Relaxed structures: RuRh2Pt

The amount of Zn in RuRh2Pt was varied, by putting it in place of one Pt atom in cells of 32 and 20 atoms. In each cell the atoms and the lattice relaxed.

RuRh2Pt (I4/mmm), relaxed in BEEF-vdW (VASP):
{"group": "I4/mmm", "cell": {"a": 3.869, "c": 7.772}, "sites": [["Pt", "2b", 0, 0, 0.5], ["Rh", "4d", 0, 0.5, 0.25], ["Ru", "2a", 0, 0, 0]]}

RuRh2Pt (I4/mmm), relaxed in r2SCAN+SOC (our DFT code):
{"group": "I4/mmm", "cell": {"a": 3.822, "c": 7.68}, "sites": [["Pt", "2b", 0, 0, 0.5], ["Rh", "4d", 0, 0.5, 0.25], ["Ru", "2a", 0, 0, 0]]}

RuRh2Pt (I4/mmm), relaxed in HSE06 (our DFT code):
{"group": "I4/mmm", "cell": {"a": 3.796, "c": 7.649}, "sites": [["Pt", "2b", 0, 0, 0.5], ["Rh", "4d", 0, 0.5, 0.25], ["Ru", "2a", 0, 0, 0]]}

RuRh2Pt (I4/mmm), relaxed in HISS (our DFT code):
{"group": "I4/mmm", "cell": {"a": 3.786, "c": 7.622}, "sites": [["Pt", "2b", 0, 0, 0.5], ["Rh", "4d", 0, 0.5, 0.25], ["Ru", "2a", 0, 0, 0]]}

Zn substituting for Pt in RuRh2Pt (I4/mmm), 12.5% Zn, relaxed in r2SCAN (our DFT code):
{"group": "P4/mmm", "cell": {"a": 7.637, "c": 7.666}, "sites": [["Pt", "1d", 0.5, 0.5, 0.5], ["Pt", "2e", 0, 0.5, 0.5], ["Pt", "4j", 0.2493, 0.2493, 0], ["Rh", "8s", 0, 0.2481, 0.252], ["Rh", "8t", 0.2493, 0.5, 0.249], ["Ru", "1a", 0, 0, 0], ["Ru", "1c", 0.5, 0.5, 0], ["Ru", "2f", 0, 0.5, 0], ["Ru", "4k", 0.2531, 0.2531, 0.5], ["Zn", "1b", 0, 0, 0.5]]}

Zn substituting for Pt in RuRh2Pt (I4/mmm), 12.5% Zn, relaxed in PBEsol (our DFT code):
{"group": "P4/mmm", "cell": {"a": 7.599, "c": 7.625}, "sites": [["Pt", "1d", 0.5, 0.5, 0.5], ["Pt", "2e", 0, 0.5, 0.5], ["Pt", "4j", 0.2494, 0.2494, 0], ["Rh", "8s", 0, 0.2484, 0.2516], ["Rh", "8t", 0.2494, 0.5, 0.2491], ["Ru", "1a", 0, 0, 0], ["Ru", "1c", 0.5, 0.5, 0], ["Ru", "2f", 0, 0.5, 0], ["Ru", "4k", 0.2529, 0.2529, 0.5], ["Zn", "1b", 0, 0, 0.5]]}

Zn substituting for Pt in RuRh2Pt (I4/mmm), 12.5% Zn, relaxed in BEEF-vdW (VASP):
{"group": "P4/mmm", "cell": {"a": 7.731, "c": 7.761}, "sites": [["Pt", "1d", 0.5, 0.5, 0.5], ["Pt", "2e", 0, 0.5, 0.5], ["Pt", "4j", 0.2493, 0.2493, 0], ["Rh", "8s", 0, 0.2483, 0.2519], ["Rh", "8t", 0.2494, 0.5, 0.249], ["Ru", "1a", 0, 0, 0], ["Ru", "1c", 0.5, 0.5, 0], ["Ru", "2f", 0, 0.5, 0], ["Ru", "4k", 0.2532, 0.2532, 0.5], ["Zn", "1b", 0, 0, 0.5]]}

Zn substituting for Pt in RuRh2Pt (I4/mmm), 12.5% Zn, relaxed in r2SCAN+SOC (our DFT code):
{"group": "P4/mmm", "cell": {"a": 7.637, "c": 7.667}, "sites": [["Pt", "1d", 0.5, 0.5, 0.5], ["Pt", "2e", 0, 0.5, 0.5], ["Pt", "4j", 0.2493, 0.2493, 0], ["Rh", "8s", 0, 0.2483, 0.252], ["Rh", "8t", 0.2494, 0.5, 0.249], ["Ru", "1a", 0, 0, 0], ["Ru", "1c", 0.5, 0.5, 0], ["Ru", "2f", 0, 0.5, 0], ["Ru", "4k", 0.2531, 0.2531, 0.5], ["Zn", "1b", 0, 0, 0.5]]}

Zn substituting for Pt in RuRh2Pt (I4/mmm), 12.5% Zn, relaxed in HSE06 (our DFT code):
{"group": "P4/mmm", "cell": {"a": 7.591, "c": 7.63}, "sites": [["Pt", "1d", 0.5, 0.5, 0.5], ["Pt", "2e", 0, 0.5, 0.5], ["Pt", "4j", 0.2491, 0.2491, 0], ["Rh", "8s", 0, 0.2486, 0.2518], ["Rh", "8t", 0.2496, 0.5, 0.2489], ["Ru", "1a", 0, 0, 0], ["Ru", "1c", 0.5, 0.5, 0], ["Ru", "2f", 0, 0.5, 0], ["Ru", "4k", 0.2539, 0.2539, 0.5], ["Zn", "1b", 0, 0, 0.5]]}

Zn substituting for Pt in RuRh2Pt (I4/mmm), 12.5% Zn, relaxed in HISS (our DFT code):
{"group": "P4/mmm", "cell": {"a": 7.568, "c": 7.605}, "sites": [["Pt", "1d", 0.5, 0.5, 0.5], ["Pt", "2e", 0, 0.5, 0.5], ["Pt", "4j", 0.2491, 0.2491, 0], ["Rh", "8s", 0, 0.2486, 0.2517], ["Rh", "8t", 0.2497, 0.5, 0.249], ["Ru", "1a", 0, 0, 0], ["Ru", "1c", 0.5, 0.5, 0], ["Ru", "2f", 0, 0.5, 0], ["Ru", "4k", 0.2536, 0.2536, 0.5], ["Zn", "1b", 0, 0, 0.5]]}

Zn substituting for Pt in RuRh2Pt (I4/mmm), 20% Zn, relaxed in r2SCAN (our DFT code):
{"group": "I4/m", "cell": {"a": 8.536, "c": 7.648}, "sites": [["Pt", "8h", 0.1002, 0.7017, 0], ["Rh", "4d", 0, 0.5, 0.25], ["Rh", "16i", 0.0978, 0.1982, 0.2547], ["Ru", "2a", 0, 0, 0], ["Ru", "8h", 0.1012, 0.697, 0.5], ["Zn", "2b", 0, 0, 0.5]]}

Zn substituting for Pt in RuRh2Pt (I4/mmm), 20% Zn, relaxed in PBEsol (our DFT code):
{"group": "I4/m", "cell": {"a": 8.495, "c": 7.605}, "sites": [["Pt", "8h", 0.1001, 0.7014, 0], ["Rh", "4d", 0, 0.5, 0.25], ["Rh", "16i", 0.0981, 0.1985, 0.254], ["Ru", "2a", 0, 0, 0], ["Ru", "8h", 0.1014, 0.697, 0.5], ["Zn", "2b", 0, 0, 0.5]]}

Zn substituting for Pt in RuRh2Pt (I4/mmm), 20% Zn, relaxed in BEEF-vdW (VASP):
{"group": "I4/m", "cell": {"a": 8.642, "c": 7.744}, "sites": [["Pt", "8h", 0.1002, 0.7017, 0], ["Rh", "4d", 0, 0.5, 0.25], ["Rh", "16i", 0.0981, 0.1985, 0.2543], ["Ru", "2a", 0, 0, 0], ["Ru", "8h", 0.1013, 0.6968, 0.5], ["Zn", "2b", 0, 0, 0.5]]}

Zn substituting for Pt in RuRh2Pt (I4/mmm), 20% Zn, relaxed in r2SCAN+SOC (our DFT code):
{"group": "I4/m", "cell": {"a": 8.536, "c": 7.648}, "sites": [["Pt", "8h", 0.1002, 0.7016, 0], ["Rh", "4d", 0, 0.5, 0.25], ["Rh", "16i", 0.0979, 0.1984, 0.2544], ["Ru", "2a", 0, 0, 0], ["Ru", "8h", 0.1012, 0.6969, 0.5], ["Zn", "2b", 0, 0, 0.5]]}

Zn substituting for Pt in RuRh2Pt (I4/mmm), 20% Zn, relaxed in HSE06 (our DFT code):
{"group": "I4/m", "cell": {"a": 8.482, "c": 7.622}, "sites": [["Pt", "8h", 0.1012, 0.702, 0], ["Rh", "4d", 0, 0.5, 0.25], ["Rh", "16i", 0.0974, 0.1984, 0.2544], ["Ru", "2a", 0, 0, 0], ["Ru", "8h", 0.101, 0.6969, 0.5], ["Zn", "2b", 0, 0, 0.5]]}

Zn substituting for Pt in RuRh2Pt (I4/mmm), 20% Zn, relaxed in HISS (our DFT code):
{"group": "I4/m", "cell": {"a": 8.455, "c": 7.599}, "sites": [["Pt", "8h", 0.1025, 0.7017, 0], ["Rh", "4d", 0, 0.5, 0.25], ["Rh", "16i", 0.0971, 0.1984, 0.2537], ["Ru", "2a", 0, 0, 0], ["Ru", "8h", 0.0999, 0.6979, 0.5], ["Zn", "2b", 0, 0, 0.5]]}
